Relaxed structures: Rb2YAuCl6

In Rb2YAuCl6, every Rb atom was replaced by Na, Cs or Tl. Each began in the structure of Rb2YAuCl6, and the atoms and the lattice relaxed within its symmetry.

Cs2YAuCl6 (Fm-3m), held on the lattice of Rb2YAuCl6, relaxed in PBE (VASP):
{"group": "Fm-3m", "cell": {"a": 10.755}, "sites": [["Au", "4b", 0, 0, 0.5], ["Cl", "24e", 0, 0, 0.2446], ["Cs", "8c", 0.25, 0.25, 0.25], ["Y", "4a", 0, 0, 0]]}
